Relaxed structures: CdHgZnSe3

In CdHgZnSe3, one Zn atom in 6 (site 1 of 2) was replaced by Li, Cu or Ga. All runs used one cell of 36 atoms, in which the atoms and the lattice relaxed.

CdHgZnSe3 (P3m1), relaxed in r2SCAN (VASP):
{"group": "P3m1", "cell": {"a": 4.232, "c": 20.93}, "sites": [["Cd", "1a", 0, 0, 0.4968], ["Cd", "1c", "2/3", "1/3", 0.8462], ["Hg", "1b", "1/3", "2/3", 0.6727], ["Hg", "1c", "2/3", "1/3", 0.3236], ["Se", "1a", 0, 0, 0.1246], ["Se", "1a", 0, 0, 0.6232], ["Se", "1b", "1/3", "2/3", 0.2749], ["Se", "1b", "1/3", "2/3", 0.7994], ["Se", "1c", "2/3", "1/3", 0.4502], ["Se", "1c", "2/3", "1/3", 0.9731], ["Zn", "1a", 0, 0, 0.0073], ["Zn", "1b", "1/3", "2/3", 0.1582]]}

CdHgZnSe3 (P3m1), relaxed in PBEsol (VASP):
{"group": "P3m1", "cell": {"a": 4.206, "c": 20.788}, "sites": [["Cd", "1a", 0, 0, 0.503], ["Cd", "1c", "2/3", "1/3", 0.1537], ["Hg", "1b", "1/3", "2/3", 0.3272], ["Hg", "1c", "2/3", "1/3", 0.6764], ["Se", "1a", 0, 0, 0.3766], ["Se", "1a", 0, 0, 0.8754], ["Se", "1b", "1/3", "2/3", 0.2007], ["Se", "1b", "1/3", "2/3", 0.7249], ["Se", "1c", "2/3", "1/3", 0.027], ["Se", "1c", "2/3", "1/3", 0.5497], ["Zn", "1a", 0, 0, 0.9932], ["Zn", "1b", "1/3", "2/3", 0.8424]]}

CdHgZnSe3 (P3m1), relaxed in SOGGA (VASP):
{"group": "P3m1", "cell": {"a": 4.188, "c": 20.712}, "sites": [["Cd", "1a", 0, 0, 0.497], ["Cd", "1c", "2/3", "1/3", 0.8465], ["Hg", "1b", "1/3", "2/3", 0.6728], ["Hg", "1c", "2/3", "1/3", 0.3235], ["Se", "1a", 0, 0, 0.1247], ["Se", "1a", 0, 0, 0.6234], ["Se", "1b", "1/3", "2/3", 0.275], ["Se", "1b", "1/3", "2/3", 0.7992], ["Se", "1c", "2/3", "1/3", 0.4501], ["Se", "1c", "2/3", "1/3", 0.9732], ["Zn", "1a", 0, 0, 0.0069], ["Zn", "1b", "1/3", "2/3", 0.1575]]}

Li substituting for Zn (site 1 of 2) in CdHgZnSe3 (P3m1), 1 in 6, relaxed in r2SCAN (VASP):
{"group": "P31m", "cell": {"a": 7.339, "c": 20.849}, "sites": [["Cd", "1a", 0, 0, 0.5034], ["Cd", "2b", "1/3", "2/3", 0.5028], ["Cd", "3c", 0, 0.3378, 0.1506], ["Hg", "3c", 0, 0.3321, 0.6775], ["Hg", "3c", 0, 0.6675, 0.3253], ["Li", "1a", 0, 0, 0.998], ["Se", "1a", 0, 0, 0.3768], ["Se", "1a", 0, 0, 0.8751], ["Se", "2b", "1/3", "2/3", 0.3761], ["Se", "2b", "1/3", "2/3", 0.8752], ["Se", "3c", 0, 0.3336, 0.5496], ["Se", "3c", 0, 0.347, 0.026], ["Se", "3c", 0, 0.6656, 0.7251], ["Se", "3c", 0, 0.6702, 0.2], ["Zn", "2b", "1/3", "2/3", 0.9958], ["Zn", "3c", 0, 0.6714, 0.8449]]}

Li substituting for Zn (site 1 of 2) in CdHgZnSe3 (P3m1), 1 in 6, relaxed in PBEsol (VASP):
{"group": "P31m", "cell": {"a": 7.296, "c": 20.661}, "sites": [["Cd", "1a", 0, 0, 0.5034], ["Cd", "2b", "1/3", "2/3", 0.5028], ["Cd", "3c", 0, 0.3378, 0.1508], ["Hg", "3c", 0, 0.3325, 0.6775], ["Hg", "3c", 0, 0.6674, 0.3257], ["Li", "1a", 0, 0, 0.9983], ["Se", "1a", 0, 0, 0.3765], ["Se", "1a", 0, 0, 0.8755], ["Se", "2b", "1/3", "2/3", 0.3758], ["Se", "2b", "1/3", "2/3", 0.8752], ["Se", "3c", 0, 0.3336, 0.5495], ["Se", "3c", 0, 0.3462, 0.0258], ["Se", "3c", 0, 0.6659, 0.7248], ["Se", "3c", 0, 0.6702, 0.1998], ["Zn", "2b", "1/3", "2/3", 0.9961], ["Zn", "3c", 0, 0.6714, 0.8449]]}

Li substituting for Zn (site 1 of 2) in CdHgZnSe3 (P3m1), 1 in 6, relaxed in SOGGA (VASP):
{"group": "P31m", "cell": {"a": 7.266, "c": 20.575}, "sites": [["Cd", "1a", 0, 0, 0.5034], ["Cd", "2b", "1/3", "2/3", 0.5028], ["Cd", "3c", 0, 0.338, 0.1505], ["Hg", "3c", 0, 0.3323, 0.6778], ["Hg", "3c", 0, 0.6674, 0.3256], ["Li", "1a", 0, 0, 0.9981], ["Se", "1a", 0, 0, 0.3765], ["Se", "1a", 0, 0, 0.8753], ["Se", "2b", "1/3", "2/3", 0.3757], ["Se", "2b", "1/3", "2/3", 0.8752], ["Se", "3c", 0, 0.3337, 0.5498], ["Se", "3c", 0, 0.3457, 0.0254], ["Se", "3c", 0, 0.6657, 0.725], ["Se", "3c", 0, 0.6704, 0.1998], ["Zn", "2b", "1/3", "2/3", 0.9962], ["Zn", "3c", 0, 0.671, 0.8452]]}

Cu substituting for Zn (site 1 of 2) in CdHgZnSe3 (P3m1), 1 in 6, spin-polarized, relaxed in r2SCAN (VASP):
{"group": "P31m", "cell": {"a": 7.32, "c": 20.841}, "sites": [["Cd", "1a", 0, 0, 0.5031], ["Cd", "2b", "1/3", "2/3", 0.5028], ["Cd", "3c", 0, 0.3326, 0.1508], ["Cu", "1a", 0, 0, 0.995], ["Hg", "3c", 0, 0.3344, 0.6775], ["Hg", "3c", 0, 0.6668, 0.3255], ["Se", "1a", 0, 0, 0.3763], ["Se", "1a", 0, 0, 0.8789], ["Se", "2b", "1/3", "2/3", 0.3761], ["Se", "2b", "1/3", "2/3", 0.876], ["Se", "3c", 0, 0.3311, 0.0246], ["Se", "3c", 0, 0.3336, 0.5502], ["Se", "3c", 0, 0.6663, 0.1991], ["Se", "3c", 0, 0.668, 0.7266], ["Zn", "2b", "1/3", "2/3", 0.9947], ["Zn", "3c", 0, 0.6679, 0.8448]]}

Cu substituting for Zn (site 1 of 2) in CdHgZnSe3 (P3m1), 1 in 6, spin-polarized, relaxed in PBEsol (VASP):
{"group": "P31m", "cell": {"a": 7.266, "c": 20.7}, "sites": [["Cd", "1a", 0, 0, 0.5029], ["Cd", "2b", "1/3", "2/3", 0.5028], ["Cd", "3c", 0, 0.3329, 0.1507], ["Cu", "1a", 0, 0, 0.9958], ["Hg", "3c", 0, 0.3337, 0.6774], ["Hg", "3c", 0, 0.6666, 0.3256], ["Se", "1a", 0, 0, 0.3761], ["Se", "1a", 0, 0, 0.8794], ["Se", "2b", "1/3", "2/3", 0.3761], ["Se", "2b", "1/3", "2/3", 0.8759], ["Se", "3c", 0, 0.3287, 0.0246], ["Se", "3c", 0, 0.3335, 0.5501], ["Se", "3c", 0, 0.6666, 0.1992], ["Se", "3c", 0, 0.6675, 0.7263], ["Zn", "2b", "1/3", "2/3", 0.995], ["Zn", "3c", 0, 0.6698, 0.8449]]}

Cu substituting for Zn (site 1 of 2) in CdHgZnSe3 (P3m1), 1 in 6, spin-polarized, relaxed in SOGGA (VASP):
{"group": "P31m", "cell": {"a": 7.231, "c": 20.629}, "sites": [["Cd", "1a", 0, 0, 0.5028], ["Cd", "2b", "1/3", "2/3", 0.5027], ["Cd", "3c", 0, 0.333, 0.1503], ["Cu", "1a", 0, 0, 0.9959], ["Hg", "3c", 0, 0.3335, 0.6775], ["Hg", "3c", 0, 0.6666, 0.3253], ["Se", "1a", 0, 0, 0.3761], ["Se", "1a", 0, 0, 0.8794], ["Se", "2b", "1/3", "2/3", 0.3761], ["Se", "2b", "1/3", "2/3", 0.8759], ["Se", "3c", 0, 0.3286, 0.0243], ["Se", "3c", 0, 0.3335, 0.5504], ["Se", "3c", 0, 0.6666, 0.1993], ["Se", "3c", 0, 0.6673, 0.7264], ["Zn", "2b", "1/3", "2/3", 0.9952], ["Zn", "3c", 0, 0.67, 0.8452]]}

Ga substituting for Zn (site 1 of 2) in CdHgZnSe3 (P3m1), 1 in 6, relaxed in r2SCAN (VASP):
{"group": "P31m", "cell": {"a": 7.381, "c": 20.878}, "sites": [["Cd", "1a", 0, 0, 0.5039], ["Cd", "2b", "1/3", "2/3", 0.503], ["Cd", "3c", 0, 0.3345, 0.1558], ["Ga", "1a", 0, 0, 0.9953], ["Hg", "3c", 0, 0.3372, 0.6761], ["Hg", "3c", 0, 0.6673, 0.329], ["Se", "1a", 0, 0, 0.3767], ["Se", "1a", 0, 0, 0.8754], ["Se", "2b", "1/3", "2/3", 0.376], ["Se", "2b", "1/3", "2/3", 0.8743], ["Se", "3c", 0, 0.3339, 0.549], ["Se", "3c", 0, 0.3428, 0.0271], ["Se", "3c", 0, 0.6677, 0.2005], ["Se", "3c", 0, 0.6695, 0.7245], ["Zn", "2b", "1/3", "2/3", 0.9914], ["Zn", "3c", 0, 0.6632, 0.8409]]}

Ga substituting for Zn (site 1 of 2) in CdHgZnSe3 (P3m1), 1 in 6, relaxed in PBEsol (VASP):
{"group": "P31m", "cell": {"a": 7.335, "c": 20.715}, "sites": [["Cd", "1a", 0, 0, 0.5037], ["Cd", "2b", "1/3", "2/3", 0.5031], ["Cd", "3c", 0, 0.334, 0.1562], ["Ga", "1a", 0, 0, 0.9948], ["Hg", "3c", 0, 0.3363, 0.676], ["Hg", "3c", 0, 0.6671, 0.3294], ["Se", "1a", 0, 0, 0.3765], ["Se", "1a", 0, 0, 0.8743], ["Se", "2b", "1/3", "2/3", 0.376], ["Se", "2b", "1/3", "2/3", 0.874], ["Se", "3c", 0, 0.3338, 0.5489], ["Se", "3c", 0, 0.3418, 0.0274], ["Se", "3c", 0, 0.6673, 0.2009], ["Se", "3c", 0, 0.669, 0.724], ["Zn", "2b", "1/3", "2/3", 0.9915], ["Zn", "3c", 0, 0.6631, 0.841]]}

Ga substituting for Zn (site 1 of 2) in CdHgZnSe3 (P3m1), 1 in 6, relaxed in SOGGA (VASP):
{"group": "P31m", "cell": {"a": 7.304, "c": 20.624}, "sites": [["Cd", "1a", 0, 0, 0.5037], ["Cd", "2b", "1/3", "2/3", 0.503], ["Cd", "3c", 0, 0.3339, 0.156], ["Ga", "1a", 0, 0, 0.9949], ["Hg", "3c", 0, 0.3365, 0.6762], ["Hg", "3c", 0, 0.6671, 0.3293], ["Se", "1a", 0, 0, 0.3764], ["Se", "1a", 0, 0, 0.8743], ["Se", "2b", "1/3", "2/3", 0.3759], ["Se", "2b", "1/3", "2/3", 0.8739], ["Se", "3c", 0, 0.3338, 0.5491], ["Se", "3c", 0, 0.3417, 0.0272], ["Se", "3c", 0, 0.6672, 0.2009], ["Se", "3c", 0, 0.6692, 0.7241], ["Zn", "2b", "1/3", "2/3", 0.9915], ["Zn", "3c", 0, 0.6633, 0.8413]]}
